Relaxed structures: TiTaW2

One point defect at a time was put into TiTaW2: W vacancy (next to 4 Ta and 4 W); W vacancy (next to 4 Ti and 4 W); O interstitial. The perfect cell has 32 atoms. Its lattice was held, and the atoms relaxed.

A neutral W vacancy (next to 4 Ta and 4 W) in TiTaW2 (F-43m), 32-atom cell, relaxed in r2SCAN:
{"group": "F-43m", "cell": {"a": 12.793}, "sites": [["Ta", "16e", 0.1221, 0.1221, 0.1221], ["Ta", "16e", 0.1399, 0.1399, 0.6399], ["Ti", "4a", 0, 0, 0], ["Ti", "4b", 0, 0, 0.5], ["Ti", "24g", 0.0077, 0.25, 0.25], ["W", "4c", 0.25, 0.25, 0.25], ["W", "16e", 0.1229, 0.1229, 0.3771], ["W", "16e", 0.1258, 0.1258, 0.8742], ["W", "24f", 0, 0, 0.2522]]}

A neutral W vacancy (next to 4 Ta and 4 W) in TiTaW2 (F-43m), 32-atom cell, relaxed in PBEsol:
{"group": "F-43m", "cell": {"a": 12.71}, "sites": [["Ta", "16e", 0.1225, 0.1225, 0.1225], ["Ta", "16e", 0.1379, 0.1379, 0.6379], ["Ti", "4a", 0, 0, 0], ["Ti", "4b", 0, 0, 0.5], ["Ti", "24g", 0.0067, 0.25, 0.25], ["W", "4c", 0.25, 0.25, 0.25], ["W", "16e", 0.123, 0.123, 0.377], ["W", "16e", 0.1258, 0.1258, 0.8742], ["W", "24f", 0, 0, 0.2523]]}

A neutral W vacancy (next to 4 Ti and 4 W) in TiTaW2 (F-43m), 32-atom cell, relaxed in r2SCAN:
{"group": "F-43m", "cell": {"a": 12.793}, "sites": [["Ta", "4c", 0.25, 0.25, 0.25], ["Ta", "4d", 0.25, 0.25, 0.75], ["Ta", "24f", 0, 0, 0.2548], ["Ti", "16e", 0.1159, 0.1159, 0.1159], ["Ti", "16e", 0.1267, 0.1267, 0.6267], ["W", "4b", 0, 0, 0.5], ["W", "16e", 0.1262, 0.1262, 0.3738], ["W", "16e", 0.1262, 0.1262, 0.8738], ["W", "24g", 0.0016, 0.25, 0.25]]}

A neutral W vacancy (next to 4 Ti and 4 W) in TiTaW2 (F-43m), 32-atom cell, relaxed in PBEsol:
{"group": "F-43m", "cell": {"a": 12.71}, "sites": [["Ta", "4c", 0.25, 0.25, 0.25], ["Ta", "4d", 0.25, 0.25, 0.75], ["Ta", "24f", 0, 0, 0.2536], ["Ti", "16e", 0.1176, 0.1176, 0.1176], ["Ti", "16e", 0.1262, 0.1262, 0.6261], ["W", "4b", 0, 0, 0.5], ["W", "16e", 0.1261, 0.1261, 0.3739], ["W", "16e", 0.1263, 0.1263, 0.8737], ["W", "24g", 0.0014, 0.25, 0.25]]}

A neutral O interstitial in TiTaW2 (F-43m), 32-atom cell, relaxed in r2SCAN:
33
Lattice="0 6.3967 6.3967 6.3967 0 6.3967 6.3967 6.3967 0" pbc="T T T"
W 1.545 1.565 1.589
W 4.801 4.782 1.59
W 2.881 3.174 3.198
O 4.869 3.174 3.198
Ti 3.192 6.368 3.199
W 6.401 6.374 3.201
Ta 4.797 4.725 4.75
W 4.801 1.566 4.807
W 1.545 4.783 4.808
W 8.033 4.803 4.827
W 4.796 7.951 4.818
Ta 7.945 7.951 4.818
W 6.401 3.177 6.398
W 3.212 6.372 6.397
Ti 6.391 6.372 6.397
W 9.613 6.372 6.397
Ti 3.192 9.571 6.401
W 6.401 9.568 6.395
Ti 9.588 9.571 6.392
Ti 6.38 12.769 6.397
W 4.796 4.794 7.975
Ta 7.945 4.794 7.975
W 8.033 7.942 7.966
Ta 4.797 8.02 8.044
Ta 11.194 7.954 7.978
Ta 8.025 11.21 7.956
W 6.401 6.371 9.592
Ti 6.756 9.571 9.595
W 9.65 9.571 9.595
Ti 12.702 9.571 9.595
Ti 9.588 12.774 9.595
Ta 8.025 7.932 11.234
Ta 11.194 11.188 11.212

A neutral O interstitial in TiTaW2 (F-43m), 32-atom cell, relaxed in PBEsol:
33
Lattice="0 6.355 6.355 6.355 0 6.355 6.355 6.355 0" pbc="T T T"
W 1.534 1.551 1.575
W 4.769 4.749 1.582
W 2.859 3.153 3.177
O 4.835 3.154 3.178
Ti 3.171 6.324 3.178
W 6.359 6.329 3.179
Ta 4.766 4.699 4.723
W 4.769 1.558 4.773
W 1.534 4.756 4.78
W 7.982 4.77 4.794
W 4.765 7.898 4.788
Ta 7.891 7.895 4.79
Ti 9.526 9.508 6.348
W 6.359 3.155 6.353
W 3.187 6.331 6.355
Ti 6.349 6.331 6.355
W 9.549 6.331 6.355
Ti 3.171 9.508 6.362
W 6.359 9.507 6.357
Ti 6.34 12.686 6.355
W 4.765 4.764 7.922
Ta 7.891 4.766 7.92
W 7.982 7.892 7.916
Ta 11.121 7.904 7.928
Ta 7.976 11.133 7.908
Ta 4.766 7.963 7.987
W 6.359 6.332 9.531
Ti 6.713 9.508 9.532
W 9.586 9.508 9.532
Ti 12.621 9.508 9.532
Ti 9.526 12.693 9.532
Ta 11.121 11.113 11.137
Ta 7.976 7.884 11.157
